Magnetic moments of Ca7FePt2O12 (R32)

The starting structure is that of Ca7CuPt2O12 (C2), with Cu replaced by Fe.

VASP relaxed the atoms and the lattice in PBE+U, with PBE PAW potentials (O, Ca_pv, Fe_pv, Pt), a 520 eV cutoff, Gaussian smearing of 0.05 eV, U = 5.3 eV on Fe d and 4×4×4 k-points along the computed cell's own vectors. r2SCAN was run once at that geometry, with no U, from the same starting spins. The spins are collinear and spin–orbit coupling is left out, so no moment has an orbital part. An atom's moment is the part within a sphere round it, so the atoms' moments needn't add up to the cell's. In a test, such moments on V to Ni lay typically 0.2 to 0.4 μB from measured ordered moments.

Computing times, on virtual CPUs of a shared Intel Xeon server
Method | k-points | Work | Runs | Total CPU time
PBE+U (VASP) | 4×4×4 | 1 cell of 22 atoms, relaxed | 4 | 2.9 h
r2SCAN (VASP) | 4×4×4 | 1 cell of 22 atoms, fixed geometry | 1 | 88 min
A total includes any relaxation, mostly from another method's geometry, and further runs for band edges, spin states, other properties or references, whose cells and meshes can differ.

The PBE+U formation energy is against the pure elements, each relaxed by the same method but with no U on Fe. It includes the fitted corrections of Wang et al. (2021) that the Materials Project uses: −0.687 eV for each O and −2.256 eV for each Fe. In a test on known compounds, such values lay typically 0.05 eV per atom from measured enthalpies, and over 0.18 in one case of ten. It doesn't show whether the crystal is stable against other compounds.

The crystal is trigonal, R32 (No. 155, hexagonal axes), with a = 9.365 Å, c = 11.182 Å. These and the sites are of the conventional cell, and the computed one has 22 atoms.

Element | Site | Position | Spin moment in PBE+U (μB) | Spin moment in r2SCAN (μB)
O | 18f | 0.0305, 0.1859, 0.1372 | 0.02 | 0.05
O | 18f | 0.1920, 0.1592, 0.3547 | 0.00 | 0.00
Ca | 9e | 0, 0.6358, 1/2 | 0.00 | 0.00
Ca | 9d | 0, 0.3576, 0 | 0.00 | 0.00
Ca | 3b | 0, 0, 1/2 | 0.00 | 0.00
Fe | 3a | 0, 0, 0 | 3.72 | 3.60
Pt | 6c | 0, 0, 0.2482 | 0.00 | 0.00

Net spin moment of the 22-atom cell: PBE+U gives 4.00 μB, r2SCAN gives 4.00 μB
Formation energy: PBE+U gives −2.566 eV/atom
Volume: PBE+U gives 12.87 Å³ per atom

In PBE+U the state given has parallel spins, and a gap at the computed k-points. Its spins started with sizes of 5 μB on Fe. The crystal was relaxed from a start with parallel spins. No other order was tried, so the true one is left open. The relaxation kept the symmetry of the atoms and their starting spins. Any distortions of under 0.02 Å were then averaged out. The crystal started in the space group C2 and ended in R32.